Computed properties of CaCrF5 (Immm)

The starting structure is a calculated one from the Alexandria database (agm005749077).

How was it computed?
Structure relaxed by r2SCAN in the program VASP. Also run on that structure: the hybrid HSE06 (VASP).

Computing times, on virtual CPUs of a shared Intel Xeon server
Method | k-points | One run
r2SCAN (VASP) | 6×6×5 | not given
r2SCAN (GPAW) | 6×6×5 | 12 min on 8 CPUs
SCAN+rVV10 (VASP) | 6×6×5 | not given
HSE06 (VASP) | 4×4×3 | not given
PBEsol+DMFT (w2dynamics) | 10×10×10 | not given
One run is the wall time to compute the 14-atom cell from scratch, at fixed geometry with those k-points, plus any analysis of its bands, orbitals and charges, which differs between methods. DMFT's k-points and times are for primitive cells, which can have fewer atoms, and one run covers its bands and all the iterations of its loop.

Bulk CaCrF5 was computed with one antiparallel order, which can lower its symmetry. At its relaxed geometry under PBEsol, the parallel order ends about 40 meV per magnetic atom higher, and no other order was tried. That test may not hold for r2SCAN, which finds much larger moments.

What does the calculation predict?
Band gap (eV): r2SCAN gives 2.83, HSE06 gives 5.28
Formation energy (eV/atom): r2SCAN gives −3.559
Volume per atom (Å³): r2SCAN gives 14.52

In r2SCAN the gap is nearly direct; the valence edge is mainly Cr d; the conduction edge is mainly Cr d. The Bethe-Salpeter method HSE06+BSE in the program VASP has no result, as its attraction between an electron and a hole came out nearly as large as the gap, or larger. Dynamical mean-field theory (PBEsol+DMFT in w2dynamics; U = 5.7 eV and J = 0.7 eV on Cr d; a static U of 12 eV on F p) describes the paramagnet at 600 K. Such results depend on U and J. The paramagnet is an insulator, but the Monte Carlo doesn't settle the size of its gap. It has unscreened d moments of up to 2.9 μB.

What has been measured?
A sample of this composition has been made, with a cell that fits C2/c (quoted by Wu et al., 1973).

What is known of its stability?
At 0 K, the machine-learned potential SevenNet-0 finds it unstable, with imaginary vibration at the zone centre (down to 28i cm⁻¹).

Where are the atoms?
The crystal is orthorhombic (Immm). Its 14-atom cell in fractional coordinates:
a, b, c = 5.558, 5.558, 7.552 Å; α, β, γ = 70.73°, 109.27°, 85.59°
F 0.25 0.75 0.75
F 0.6474 0.3526 0.8526
F 0.8526 0.1474 0.6475
F 0.7309 0.7309 0
F 0.2691 0.2691 0
F 0.75 0.25 0.25
F 0.1474 0.8526 0.3525
F 0.3526 0.6474 0.1474
F 0.2309 0.2309 0.5
F 0.7691 0.7691 0.5
Ca 0 0 0
Ca 0.5 0.5 0.5
Cr 0.5 0.5 0
Cr 0 0 0.5